Monoclinic NaKIn2O2 from first principles

NaKIn2O2 was derived from CsRbIn2O2 (Cm) by replacing Rb by K, then replacing Cs by Na.

VASP relaxed the cell in r2SCAN, with PBE PAW potentials (O, Na_pv, K_sv, In_d), a 520 eV cutoff, Gaussian smearing of 0.1 eV. That geometry also served for the hybrid HSE06 (VASP). A copy was also relaxed with PBEsol (VASP) and the machine-learned potential MACE-MPA-0.

Computing times, on virtual CPUs of a shared Intel Xeon server
Method | k-points | One run
r2SCAN (VASP) | 10×6×10 | not given
r2SCAN (GPAW) | 10×6×10 | 18 min on 8 CPUs
PBEsol (VASP) | 10×6×10 | not given
LAK (VASP) | 10×6×10 | not given
MS-PBEl (VASP) | 10×6×10 | not given
B1WC (VASP) | 6×3×6 | not given
HSE06 (VASP) | 6×3×6 | not given
MACE-MPA-0 | n/a | under 1 s on 1 CPU
One run is the wall time to compute the 6-atom cell from scratch, at fixed geometry with those k-points, plus any analysis of its bands, orbitals and charges, which differs between methods.

The crystal is monoclinic (Cm). Its primitive cell in extended XYZ format, in Å:
6
Lattice="0 3.4145 0 1.6196 0 -5.83 -6.2742 -1.7073 -0.0574" pbc="T T T"
O -4.459 0 -0.794
O -3.674 1.707 -3.221
K -1.783 0 -4.041
In -5.155 0 -2.926
In -2.908 1.707 -1.141
Na -4.348 1.707 -5.8

K has 3 O at 2.68 to 2.79 Å; Na has 3 O at 2.42 to 2.67 Å; In has 3 O at 2.22 to 2.33 Å.

Property | Method and value
Band gap (eV) | r2SCAN gives 0.38, HSE06 gives 0.56, PBEsol gives 0.03
Formation energy (eV/atom) | r2SCAN gives −1.242, PBEsol gives −1.100, MACE-MPA-0 gives −1.138
Volume per atom (Å³) | r2SCAN gives 20.87, PBEsol gives 20.39, MACE-MPA-0 gives 22.45
Bulk modulus (GPa) | MACE-MPA-0 gives 23
Harmonic-mean electron mass (m_e) | r2SCAN gives 0.425
Harmonic-mean hole mass (m_e) | r2SCAN gives 0.80

In r2SCAN the gap is indirect; the valence edge is mainly In s and O p.

At 0 K, MACE-MPA-0 finds no imaginary vibration in a supercell of 12 atoms.